Relaxed structures: Ta5Mo2

In Ta5Mo2, every Mo atom was replaced by V or Cr. Each began in the structure of Ta5Mo2, and the atoms and the lattice relaxed within its symmetry.

Ta5Mo2 (R-3m), relaxed in PBEsol (Quantum ESPRESSO):
{"group": "R-3m", "cell": {"a": 4.581, "c": 19.458}, "sites": [["Mo", "6c", 0, 0, 0.2851], ["Ta", "3a", 0, 0, 0], ["Ta", "6c", 0, 0, 0.1463], ["Ta", "6c", 0, 0, 0.4252]]}

Ta5Cr2 (R-3m), relaxed in PBEsol (Quantum ESPRESSO):
{"group": "R-3m", "cell": {"a": 4.49, "c": 18.987}, "sites": [["Cr", "6c", 0, 0, 0.2857], ["Ta", "3a", 0, 0, 0], ["Ta", "6c", 0, 0, 0.147], ["Ta", "6c", 0, 0, 0.4216]]}

Ta5Cr2 (R-3m), held on the lattice of Ta5Mo2, relaxed in r2SCAN (VASP):
{"group": "R-3m", "cell": {"a": 4.63, "c": 19.578}, "sites": [["Cr", "6c", 0, 0, 0.285], ["Ta", "3a", 0, 0, 0], ["Ta", "6c", 0, 0, 0.1485], ["Ta", "6c", 0, 0, 0.4211]]}

Ta5Cr2 (R-3m), held on the lattice of Ta5Mo2, relaxed in PBEsol (Quantum ESPRESSO):
{"group": "R-3m", "cell": {"a": 4.581, "c": 19.456}, "sites": [["Cr", "6c", 0, 0, 0.2855], ["Ta", "3a", 0, 0, 0], ["Ta", "6c", 0, 0, 0.1472], ["Ta", "6c", 0, 0, 0.4215]]}
